Relaxed structures: CsCdBr3

A uniaxial stress strained CsCdBr3 along [0001]. Positive strain is tensile. The atoms and the rest of the lattice relaxed, so that the only stress is the imposed one.

CsCdBr3 (P63/mmc), -0.5% uniaxial strain along [0001], relaxed in PBEsol (VASP):
{"group": "P6_3/mmc", "cell": {"a": 7.625, "c": 6.671}, "sites": [["Br", "6h", 0.1673, 0.3345, 0.25], ["Cd", "2a", 0, 0, 0], ["Cs", "2d", "1/3", "2/3", 0.75]]}

CsCdBr3 (P63/mmc), +0.5% uniaxial strain along [0001], relaxed in PBEsol (VASP):
{"group": "P6_3/mmc", "cell": {"a": 7.613, "c": 6.738}, "sites": [["Br", "6h", 0.1668, 0.3336, 0.25], ["Cd", "2a", 0, 0, 0], ["Cs", "2d", "1/3", "2/3", 0.75]]}

CsCdBr3 (P63/mmc), +1% uniaxial strain along [0001], relaxed in PBEsol (VASP):
{"group": "P6_3/mmc", "cell": {"a": 7.606, "c": 6.772}, "sites": [["Br", "6h", 0.1666, 0.3332, 0.25], ["Cd", "2a", 0, 0, 0], ["Cs", "2d", "1/3", "2/3", 0.75]]}

CsCdBr3 (P63/mmc), +1% uniaxial strain along [0001], relaxed in PBE+D3(BJ) (GPAW):
{"group": "P6_3/mmc", "cell": {"a": 7.681, "c": 6.807}, "sites": [["Br", "6h", 0.1668, 0.3336, 0.25], ["Cd", "2a", 0, 0, 0], ["Cs", "2d", "1/3", "2/3", 0.75]]}

CsCdBr3 (P63/mmc), +1% uniaxial strain along [0001], other dimensions held, relaxed in PBEsol (VASP):
{"group": "P6_3/mmc", "cell": {"a": 7.619, "c": 6.772}, "sites": [["Br", "6h", 0.1664, 0.3328, 0.25], ["Cd", "2a", 0, 0, 0], ["Cs", "2d", "1/3", "2/3", 0.75]]}
